NbOsO4 (Cmmm)

This crystal was derived from WOsO4 (Cmmm; itself made from OsO2 by substitution) by replacing W by Nb.

PBE: plane-wave DFT (VASP), gave the structure
MACE-MPA-0: machine-learned potential, relaxed for itself

Computing times, on virtual CPUs of a shared server
Method | k-points | One run
PBE (VASP) | 7×7×13 | 1.7 min on 1 CPU
MACE-MPA-0 | n/a | under 1 s on 1 CPU
One run is the wall time to compute the 6-atom cell from scratch, at fixed geometry with those k-points, plus any analysis of its bands, orbitals and charges, which differs between methods.

A machine-learned potential finds that this structure, once disturbed, distorts and gains at least 19 meV per atom. The density of states is a broadened average over interpolated bands, and can be 20% or more from the value at the Fermi level itself.

{"space_group": "Cmmm (No. 65)", "abc_angstrom": [6.91, 6.958, 2.872], "angles": [90, 90, 90], "sites": [["O", "4i", 0, 0.2912, 0], ["O", "4h", 0.2085, 0, 0.5], ["Nb", "2a", 0, 0, 0], ["Os", "2c", 0, 0.5, 0.5]]}

Method | Formation energy (eV/atom) | Volume per atom (Å³) | Bulk modulus (GPa) | Density of states at E_F (states/eV per atom)
PBE | −1.705 | 11.51 | n/a | 0.53
MACE-MPA-0 | n/a | 11.64 | 215 | n/a

It has no band gap in PBE, and the states at the Fermi level are mainly Os d and O p.

At 0 K, MACE-MPA-0 finds it unstable, with imaginary vibration in a supercell of 48 atoms (down to 69i cm⁻¹).